Orthorhombic Ba3CrAs3 from first principles

The starting structure is that of Sr3AlAs3 (Cmce), with Al replaced by Cr, and Sr replaced by Ba.

VASP relaxed the atoms and the lattice in PBE, with PBE PAW potentials (Cr_pv, As, Ba_sv_GW), a 520 eV cutoff, Gaussian smearing of 0.1 eV and 4×4×2 k-points along the computed cell's own vectors. The spins are collinear and spin–orbit coupling is left out, so no moment has an orbital part. An atom's moment is the part within a sphere round it, so the atoms' moments needn't add up to the cell's. In a test, such moments on V to Ni lay typically 0.2 to 0.4 μB from measured ordered moments. In a test, a search of spin orders like the one below ended with antiparallel spins for three in four known antiferromagnets, and with parallel ones for seven in eight ferromagnets.

Computing times, on virtual CPUs of a shared Intel Xeon server
Method | k-points | Work | Runs | Total CPU time
PBE (VASP) | 4×4×2 | 1 cell of 28 atoms, relaxed | 5 | 13 h
A total includes any relaxation, mostly from another method's geometry, and further runs for band edges, spin states, other properties or references, whose cells and meshes can differ.

The PBE formation energy is against the pure elements, each relaxed by the same method, and has no fitted corrections. In a test on known compounds, such values lay typically 0.05 eV per atom from measured enthalpies, and over 0.18 in one case of ten. It doesn't show whether the crystal is stable against other compounds.

The crystal is orthorhombic, Cmce (No. 64), with a = 20.016 Å, b = 6.937 Å, c = 13.286 Å. These and the sites are of the conventional cell, and the computed one has 28 atoms.

Element | Site | Position | Spin moment in PBE (μB)
Cr | 8d | 0.0783, 0, 0 | 2.90
As | 8f | 0, 0.2903, 0.4093 | −0.10
As | 16g | 0.1545, 0.1819, 0.1164 | −0.06
Ba | 8f | 0, 0.3391, 0.1592 | 0.01
Ba | 16g | 0.3235, 0.1873, 0.1296 | 0.01

Property | Method and value
Net spin moment of the 28-atom cell | PBE gives 12.00 μB
Formation energy | PBE gives −0.864 eV/atom
Volume | PBE gives 32.94 Å³ per atom

In PBE the state given has parallel spins, and no gap or one of under 0.1 eV. Its spins started with sizes of 3 μB on Cr. The crystal was first relaxed from a start with parallel spins, and two other patterns of signs were then tried at that geometry. The first state is the one given. The nearest other had antiparallel spins that cancel, and lay 11 meV per atom of Cr above it. An order that wasn't tried may lie lower. The relaxation kept the symmetry of the atoms and their starting spins. Any distortions of under 0.02 Å were then averaged out.